Relaxed structures: K2Li2PbO4

One point defect at a time was put into K2Li2PbO4: Li vacancy; K vacancy; K interstitial. The perfect cell has 27 atoms. Its lattice was held, and the atoms relaxed.

K2Li2PbO4 (C2/m), relaxed in r2SCAN:
{"group": "C2/m", "cell": {"a": 12.143, "b": 3.378, "c": 6.301, "beta": 110.31}, "sites": [["K", "4i", 0.1382, 0, 0.558], ["Li", "4i", 0.1825, 0.5, 0.9889], ["O", "4i", 0.0195, 0.5, 0.779], ["O", "4i", 0.1913, 0, 0.1422], ["Pb", "2a", 0, 0, 0]]}

K2Li2PbO4 (C2/m), relaxed in r2SCAN+rVV10:
{"group": "C2/m", "cell": {"a": 12.089, "b": 3.362, "c": 6.253, "beta": 110.15}, "sites": [["K", "4i", 0.1383, 0, 0.5574], ["Li", "4i", 0.1828, 0.5, 0.9889], ["O", "4i", 0.0199, 0.5, 0.7775], ["O", "4i", 0.1916, 0, 0.1438], ["Pb", "2a", 0, 0, 0]]}

A neutral Li vacancy in K2Li2PbO4 (C2/m), 27-atom cell, spin-polarized, relaxed in r2SCAN:
26
Lattice="2.2064 -3.3776 -5.9019 -3.8652 1.6888 -5.9221 6.0716 5.0663 0.0202" pbc="T T T"
O 3.65 1.75 -10.498
K 1.719 0.001 -9.206
K 4.912 3.393 -8.408
O 2.924 1.714 -7.2
O 2.937 5.087 -7.171
O 0.235 0.103 -6.886
O 6.259 1.592 -6.831
O 0.176 3.465 -6.751
Li -1.472 -0.147 -5.967
Li -1.634 3.395 -5.982
Pb 2.134 -0.038 -5.93
Pb -3.762 1.675 -5.851
Li -0.044 1.71 -5.883
Li 4.41 1.749 -5.916
Pb 2.177 3.373 -5.898
Li 5.988 -0.004 -5.72
O 4.175 0.014 -5.084
O -1.764 1.663 -5.061
O 4.08 3.366 -4.946
O 1.592 -1.753 -4.572
O 1.42 1.669 -4.615
K -0.388 -0.056 -3.368
K 5.663 1.782 -3.317
K 2.681 0.031 -2.638
K 2.55 3.367 -2.62
O 0.707 1.63 -1.3

A neutral Li vacancy in K2Li2PbO4 (C2/m), 27-atom cell, spin-polarized, relaxed in PBEsol:
26
Lattice="2.2099 -3.3774 -5.8773 -3.8638 1.6887 -5.8947 6.0737 5.0661 0.0173" pbc="T T T"
O 3.635 1.715 -10.441
K 1.748 0.011 -9.171
K 1.834 3.448 -9.204
K 4.979 3.359 -8.383
O 2.907 -1.69 -7.194
O 2.947 1.704 -7.152
O 2.946 5.047 -7.156
O 0.22 0.114 -6.834
O 6.298 1.576 -6.807
O 0.165 3.379 -6.723
Li -1.542 -0.12 -5.953
Li -1.667 3.377 -5.956
Pb 2.165 -0.016 -5.885
Pb 8.247 1.699 -5.861
Li 4.534 1.807 -5.915
Pb 2.169 3.376 -5.856
Li 6.011 -0.015 -5.793
Li -0.064 1.701 -5.812
O 4.221 0.031 -5.066
O -1.85 1.657 -5.08
O 4.085 3.378 -4.903
O 1.422 1.657 -4.568
O 1.646 -1.69 -4.505
K -0.415 -0.086 -3.354
K 2.654 0.039 -2.595
K 2.607 3.381 -2.575

A neutral Li vacancy in K2Li2PbO4 (C2/m), 27-atom cell, spin-polarized, relaxed in r2SCAN+rVV10:
26
Lattice="2.185 -3.3622 -5.8585 -3.8595 1.6811 -5.8905 6.0445 5.0433 0.032" pbc="T T T"
O 3.609 1.737 -10.412
K 1.765 3.451 -9.168
K 1.698 0.001 -9.142
K 4.877 3.376 -8.352
O 2.904 1.705 -7.154
O 2.918 5.063 -7.127
O 0.219 0.102 -6.847
O 6.217 1.587 -6.777
O 0.162 3.45 -6.716
Li -1.474 -0.147 -5.93
Pb 2.112 -0.037 -5.886
Li 4.39 1.743 -5.871
Li -1.638 3.379 -5.946
Pb 2.158 3.358 -5.854
Pb -3.762 1.667 -5.822
Li -0.059 1.704 -5.846
Li 5.948 -0.003 -5.669
O 4.145 0.015 -5.034
O -1.77 1.655 -5.024
O 4.058 3.351 -4.898
O 1.398 1.664 -4.574
O 1.566 -1.742 -4.53
K -0.397 -0.059 -3.342
K 2.662 0.031 -2.619
K 2.535 3.352 -2.596
O 0.706 1.624 -1.3

A neutral K vacancy in K2Li2PbO4 (C2/m), 27-atom cell, spin-polarized, relaxed in r2SCAN:
26
Lattice="2.2064 -3.3776 -5.9019 -3.8652 1.6888 -5.9221 6.0716 5.0663 0.0202" pbc="T T T"
K 2.029 0.013 -9.152
K 4.845 3.254 -8.53
O 2.87 1.777 -7.158
O 2.903 5.019 -7.174
O 0.223 0.006 -6.791
O 6.31 1.715 -6.731
O 0.182 3.335 -6.598
Li -1.589 -0.01 -6.063
Li 4.488 1.674 -6.07
Pb 2.218 0.006 -5.941
Li 6 0.034 -5.912
Li -1.658 3.39 -5.906
Li -0.073 1.619 -5.824
Pb 2.308 3.391 -5.766
Li 6.08 3.39 -5.844
O 4.194 0.046 -5.063
O -1.865 1.646 -5.083
O 4.32 3.375 -5.112
O 1.496 -1.66 -4.602
O 1.425 1.718 -4.637
O 1.435 5.061 -4.644
K -0.624 -0.079 -3.255
K 5.511 1.738 -3.234
K 2.604 0.101 -2.65
O 0.735 1.656 -1.282
Pb 0.003 0.003 0.001

A neutral K vacancy in K2Li2PbO4 (C2/m), 27-atom cell, spin-polarized, relaxed in PBEsol:
26
Lattice="2.2099 -3.3774 -5.8773 -3.8638 1.6887 -5.8947 6.0737 5.0661 0.0173" pbc="T T T"
Pb -1.646 -1.687 -11.756
O 3.67 1.734 -10.471
K 2.078 0.011 -9.128
K 4.818 3.282 -8.475
O 2.891 5.054 -7.163
O 2.908 -1.721 -7.148
O 2.863 1.737 -7.149
O 0.206 -0.002 -6.737
O 6.29 1.732 -6.701
O 0.221 3.33 -6.612
Li -1.612 -0.001 -6.033
Li 4.471 1.666 -6.049
Pb 2.224 -0.002 -5.881
Li 6.031 0.012 -5.947
Li -1.607 3.39 -5.942
Li -0.021 1.65 -5.787
Pb 2.231 3.374 -5.763
Li 6.074 3.391 -5.812
O 4.237 0.023 -5.059
O -1.83 1.662 -5.064
O 4.286 3.372 -5.128
O 1.492 -1.679 -4.557
O 1.488 1.634 -4.558
K -0.628 -0.076 -3.244
K 5.459 1.735 -3.215
K 2.625 0.152 -2.594

A neutral K vacancy in K2Li2PbO4 (C2/m), 27-atom cell, spin-polarized, relaxed in r2SCAN+rVV10:
26
Lattice="2.185 -3.3622 -5.8585 -3.8595 1.6811 -5.8905 6.0445 5.0433 0.032" pbc="T T T"
Pb -1.67 -1.678 -11.746
O 3.595 1.682 -10.457
K 1.969 0.014 -9.091
K 4.806 3.238 -8.465
O 2.85 1.768 -7.111
O 2.884 4.998 -7.126
O 0.209 0.004 -6.758
O 6.268 1.708 -6.683
O 0.176 3.319 -6.567
Li -1.592 -0.01 -6.026
Li 4.458 1.665 -6.02
Pb 2.199 0.006 -5.898
Li 5.96 0.033 -5.865
Li -1.654 3.376 -5.879
Li -0.085 1.612 -5.789
Li 6.038 3.375 -5.796
Pb 2.279 3.375 -5.717
O 4.286 3.36 -5.059
O 4.168 0.042 -5.011
O -1.864 1.642 -5.045
O 1.471 -1.652 -4.56
O 1.401 1.701 -4.591
K -0.61 -0.073 -3.237
K 5.479 1.732 -3.193
K 2.597 0.098 -2.627
O 0.736 1.65 -1.282

A neutral K interstitial in K2Li2PbO4 (C2/m), 27-atom cell, relaxed in r2SCAN:
28
Lattice="2.2064 -3.3776 -5.9019 -3.8652 1.6888 -5.9221 6.0716 5.0663 0.0202" pbc="T T T"
K -0.34 -0.06 -9.275
K 1.757 3.402 -9.273
K 2.309 0.004 -9.185
K 4.565 2.837 -8.406
O 2.992 4.951 -7.332
O 2.979 -1.505 -7.22
O 2.871 1.642 -7.176
O 0.163 0.017 -6.779
O 6.125 1.652 -6.785
O 0.186 3.411 -6.786
Li -1.617 0.017 -6.053
Li -1.6 3.432 -5.982
Pb 2.213 3.398 -5.954
Pb 2.152 0.01 -5.892
Li 4.395 1.646 -5.895
Li -0.023 1.71 -5.886
Li 5.996 3.371 -5.894
Li 6.016 0.01 -5.799
O -1.753 1.711 -5.101
O 4.217 3.38 -5.071
O 4.216 0.005 -4.97
O 1.373 -1.609 -4.611
O 1.501 1.709 -4.612
O 1.484 5.004 -4.608
K -0.49 0.017 -3.407
K 2.98 3.328 -2.665
K 2.372 0.432 -2.451
Pb 6.04 5.053 -0.066

A neutral K interstitial in K2Li2PbO4 (C2/m), 27-atom cell, relaxed in PBEsol:
28
Lattice="2.2099 -3.3774 -5.8773 -3.8638 1.6887 -5.8947 6.0737 5.0661 0.0173" pbc="T T T"
K -0.322 -0.057 -9.243
K 1.758 3.397 -9.231
K 2.329 0.005 -9.143
K 4.567 2.854 -8.357
O 2.983 4.973 -7.303
O 2.969 -1.531 -7.197
O 2.88 1.639 -7.158
O 0.158 0.015 -6.754
O 6.138 1.653 -6.77
O 0.179 3.411 -6.771
Li -1.622 0.016 -6.023
Li -1.604 3.433 -5.96
Pb 2.155 0.007 -5.867
Li 4.396 1.645 -5.869
Li -0.021 1.711 -5.866
Pb 2.214 3.399 -5.927
Li 6.008 3.368 -5.873
Li 6.027 0.01 -5.781
O -1.761 1.711 -5.078
O 4.23 3.379 -5.04
O 4.228 0.002 -4.946
O 1.383 -1.629 -4.581
O 1.497 1.708 -4.579
O 1.487 5.018 -4.575
K -0.489 0.022 -3.402
K 2.997 3.334 -2.655
K 2.371 0.427 -2.443
Pb 6.041 5.052 -0.064

A neutral K interstitial in K2Li2PbO4 (C2/m), 27-atom cell, relaxed in r2SCAN+rVV10:
28
Lattice="2.185 -3.3622 -5.8585 -3.8595 1.6811 -5.8905 6.0445 5.0433 0.032" pbc="T T T"
K -0.375 -0.061 -9.203
K 1.731 3.389 -9.202
K 2.258 0.005 -9.118
K 4.538 2.809 -8.36
O 2.983 4.929 -7.291
O 2.961 -1.494 -7.17
O 2.85 1.632 -7.128
O 0.175 3.396 -6.75
O 0.154 0.019 -6.739
O 6.087 1.643 -6.739
Li -1.616 0.017 -6.013
Li -1.601 3.416 -5.941
Pb 2.196 3.385 -5.915
Pb 2.132 0.01 -5.843
Li 5.977 0.011 -5.751
Li 4.367 1.64 -5.847
Li -0.034 1.703 -5.846
Li 5.956 3.355 -5.847
O -1.754 1.702 -5.057
O 4.189 3.366 -5.022
O 4.189 0.007 -4.917
O 1.346 -1.606 -4.572
O 1.48 1.705 -4.572
O 1.461 4.979 -4.574
K -0.497 0.015 -3.37
K 2.94 3.311 -2.645
K 2.366 0.439 -2.44
Pb 6.017 5.03 -0.057
